K3InH6 (Fm-3m)

K3InH6 was derived from K3AlH6 (Fm-3m) by replacing Al by In.

How was it computed?
HSE06: hybrid DFT (VASP), gave the structure
r2SCAN: meta-GGA DFT (VASP), relaxed for itself
RPA@r2SCAN: random-phase approximation (VASP), at the HSE06 geometry

Computing times, on virtual CPUs of a shared Intel Xeon server
Method | k-points | One run
HSE06 (VASP) | 3×3×3 | not given
r2SCAN (VASP) | 5×5×5 | not given
TASK (GPAW) | 5×5×5 | 1.8 min on 2 CPUs
MS2 (GPAW) | 5×5×5 | 2.8 min on 2 CPUs
N12-SX (VASP) | 3×3×3 | not given
RPA@r2SCAN (VASP) | n/a | not given
HSE06+BSE (VASP) | 6×6×6 | not given
One run is the wall time to compute the 10-atom cell from scratch, at fixed geometry with those k-points, plus any analysis of its bands, orbitals and charges, which differs between methods. Semilocal runs correct the energies, forces and stresses of HSE06 (VASP) and N12-SX (VASP) for a coarse k-mesh, and a single run's time leaves them out. The time of a method with +BSE in its name includes its semilocal bands and screening, but not the run whose gap it borrows. The RPA's time for a cell covers about twenty starts of its program, on the primitive cell and several k-meshes, which count as one run.

A machine-learned potential finds that this structure, once disturbed, distorts and gains at least 15 meV per atom. The RPA's numerical error is about 5 meV per atom in a crystal with a clear gap and 15 in one without, or at times three times that, so it doesn't resolve smaller differences. The HSE06 k-mesh is coarse, which can put its gap about 0.05 eV off.

What does the calculation predict?
Band gap (eV): HSE06 gives 2.90, r2SCAN gives 2.44
Formation energy (eV/atom): HSE06 gives −0.081, r2SCAN gives −0.146, RPA@r2SCAN gives −0.106
Volume per atom (Å³): HSE06 gives 17.59, r2SCAN gives 17.32
Bulk modulus (GPa): HSE06 gives 21, r2SCAN gives 22

In HSE06 the gap is indirect; the conduction edge is mainly In s. TASK in the program GPAW disagrees on the band gap, giving 3.89 eV. LDA in the program ABINIT disagrees on the volume per atom, giving 15.96 Å³. Excitons were added by the Bethe-Salpeter equation (HSE06+BSE, in VASP), on r2SCAN bands moved rigidly to the gap of HSE06. In tests, such excitons' binding energies lay 10 to 90% above those of published calculations. The ions are held still. In a polar crystal their screening weakens the real binding, at times severalfold if it is well under 1 eV. In HSE06+BSE, the lowest direct exciton's binding energy is 0.76 eV. The binding energy counts from the smallest direct gap, and that exciton is dark or weak.

What is known of its stability?
At 0 K, PBEsol in the program VASP finds it unstable, with imaginary vibration at the zone centre (down to 333i cm⁻¹).

Where are the atoms?
The crystal is cubic (Fm-3m). Its primitive cell in fractional coordinates:
a, b, c = 6.29, 6.29, 6.29 Å; α, β, γ = 60°, 60°, 60°
H 0.7193 0.2807 0.2807
H 0.2807 0.7193 0.7193
H 0.2807 0.7193 0.2807
H 0.7193 0.2807 0.7193
H 0.2807 0.2807 0.7193
H 0.7193 0.7193 0.2807
In 0.5 0.5 0.5
K 0 0 0
K 0.25 0.25 0.25
K 0.75 0.75 0.75